Relaxed structures: AgBS2

The outermost plane of S on both faces of a (001) film of AgBS2 was replaced by O, Se or Te. The film has 16 atoms in its cell. They relaxed, at the in-plane lattice that an earlier step gave it.

A (001) film of AgBS2, about 9 Å thick (on the ordered crystal's own axes), relaxed in PBEsol:
16
Lattice="5.8179 -0.0674 0 -0.9885 5.7337 0 0 0 21.2726" pbc="T T F"
S 3.114 1.714 6.395
Ag 4.213 3.637 7.248
B 1.824 1.287 7.479
S 0.112 5.32 7.878
S 0.932 2.234 8.776
B 0.549 0.478 9.478
Ag 2.282 4.011 9.592
S 4.588 0.195 10.16
S 0.45 5.716 11.113
Ag 2.756 1.9 11.68
B 4.489 5.433 11.794
S 4.106 3.677 12.497
S 4.926 0.591 13.395
B 3.214 4.624 13.794
Ag 0.825 2.274 14.024
S 1.924 4.197 14.878

A (001) film of AgBS2, about 9 Å thick (on the ordered crystal's own axes), relaxed in r2SCAN:
16
Lattice="5.8179 -0.0674 0 -0.9885 5.7337 0 0 0 21.2726" pbc="T T F"
S 3.041 1.668 6.275
Ag 4.177 3.612 7.119
B 1.81 1.247 7.422
S 0.083 5.297 7.845
S 0.985 2.2 8.759
B 0.559 0.457 9.469
Ag 2.356 3.996 9.549
S 4.597 0.237 10.155
S 0.441 5.674 11.118
Ag 2.682 1.915 11.724
B 4.479 5.454 11.803
S 4.053 3.711 12.514
S 4.955 0.614 13.428
B 3.228 4.664 13.851
Ag 0.861 2.299 14.154
S 1.997 4.243 14.998

A (001) film of AgBS2, about 9 Å thick (on the ordered crystal's own axes), with O for the outermost S, relaxed in PBEsol:
16
Lattice="5.8179 -0.0674 0 -0.9885 5.7337 0 0 0 21.4837" pbc="T T F"
O 2.551 2.148 6.91
B 1.681 1.538 7.633
Ag 4.26 2.66 7.971
S 0.238 5.503 7.974
S 0.521 2.369 8.981
B 0.497 0.514 9.561
Ag 2.052 4.028 9.744
S 4.591 0.014 10.281
S 1.435 0.163 11.203
Ag 2.986 1.883 11.74
B 4.541 5.397 11.923
S 4.517 3.542 12.503
S 4.8 0.408 13.51
Ag 0.778 3.251 13.513
B 3.357 4.373 13.85
O 2.487 3.763 14.574

A (001) film of AgBS2, about 9 Å thick (on the ordered crystal's own axes), with O for the outermost S, relaxed in r2SCAN:
16
Lattice="5.8179 -0.0674 0 -0.9885 5.7337 0 0 0 21.4837" pbc="T T F"
O 2.462 2.147 6.831
B 1.622 1.534 7.574
Ag 4.229 2.647 7.857
S 0.201 5.502 7.937
S 0.488 2.36 8.955
B 0.484 0.509 9.546
Ag 2.089 3.991 9.687
S 4.596 -0.002 10.285
S 1.43 0.18 11.198
Ag 2.949 1.92 11.797
B 4.554 5.402 11.937
S 4.55 3.551 12.529
S 4.837 0.409 13.546
Ag 0.809 3.264 13.627
B 3.416 4.377 13.91
O 2.575 3.764 14.653

A (001) film of AgBS2, about 9 Å thick (on the ordered crystal's own axes), with Se for the outermost S, relaxed in PBEsol:
16
Lattice="5.8179 -0.0674 0 -0.9885 5.7337 0 0 0 21.4837" pbc="T T F"
Se 3.066 1.756 6.286
Ag 4.147 3.758 7.258
B 1.758 1.286 7.551
S 0.093 5.324 7.978
S 0.943 2.236 8.885
B 0.55 0.482 9.589
Ag 2.317 4.005 9.673
S 4.586 0.204 10.267
S 0.451 5.707 11.217
Ag 2.721 1.906 11.811
B 4.488 5.429 11.895
S 4.095 3.675 12.598
S 4.945 0.587 13.506
B 3.28 4.625 13.933
Ag 0.891 2.153 14.225
Se 1.972 4.155 15.198

A (001) film of AgBS2, about 9 Å thick (on the ordered crystal's own axes), with Se for the outermost S, relaxed in r2SCAN:
16
Lattice="5.8179 -0.0674 0 -0.9885 5.7337 0 0 0 21.4837" pbc="T T F"
Se 2.999 1.704 6.175
Ag 4.129 3.72 7.131
B 1.75 1.243 7.499
S 0.072 5.296 7.95
S 0.998 2.199 8.866
B 0.561 0.46 9.581
Ag 2.392 3.991 9.624
S 4.596 0.246 10.26
S 0.442 5.665 11.224
Ag 2.646 1.92 11.86
B 4.477 5.451 11.903
S 4.039 3.712 12.617
S 4.966 0.615 13.534
B 3.288 4.668 13.984
Ag 0.909 2.191 14.353
Se 2.039 4.207 15.309

A (001) film of AgBS2, about 9 Å thick (on the ordered crystal's own axes), with Te for the outermost S, relaxed in PBEsol:
16
Lattice="5.8179 -0.0674 0 -0.9885 5.7337 0 0 0 21.4837" pbc="T T F"
Te 3.056 1.807 6.016
Ag 4.076 3.947 7.117
B 1.7 1.27 7.522
S 0.099 5.313 7.985
S 0.954 2.229 8.881
B 0.557 0.48 9.597
Ag 2.369 3.987 9.622
S 4.587 0.204 10.257
S 0.451 5.707 11.227
Ag 2.669 1.924 11.862
B 4.481 5.431 11.887
S 4.084 3.682 12.602
S 4.939 0.598 13.499
B 3.338 4.641 13.962
Ag 0.962 1.964 14.367
Te 1.982 4.104 15.468

A (001) film of AgBS2, about 9 Å thick (on the ordered crystal's own axes), with Te for the outermost S, relaxed in r2SCAN:
16
Lattice="5.8179 -0.0674 0 -0.9885 5.7337 0 0 0 21.4837" pbc="T T F"
Te 2.965 1.768 5.896
Ag 4.059 3.911 6.988
B 1.682 1.234 7.472
S 0.074 5.29 7.956
S 1.003 2.197 8.864
B 0.566 0.461 9.589
Ag 2.44 3.977 9.573
S 4.596 0.245 10.254
S 0.442 5.666 11.23
Ag 2.597 1.934 11.911
B 4.472 5.45 11.895
S 4.035 3.714 12.62
S 4.964 0.621 13.528
B 3.356 4.677 14.012
Ag 0.979 2 14.496
Te 2.073 4.143 15.588
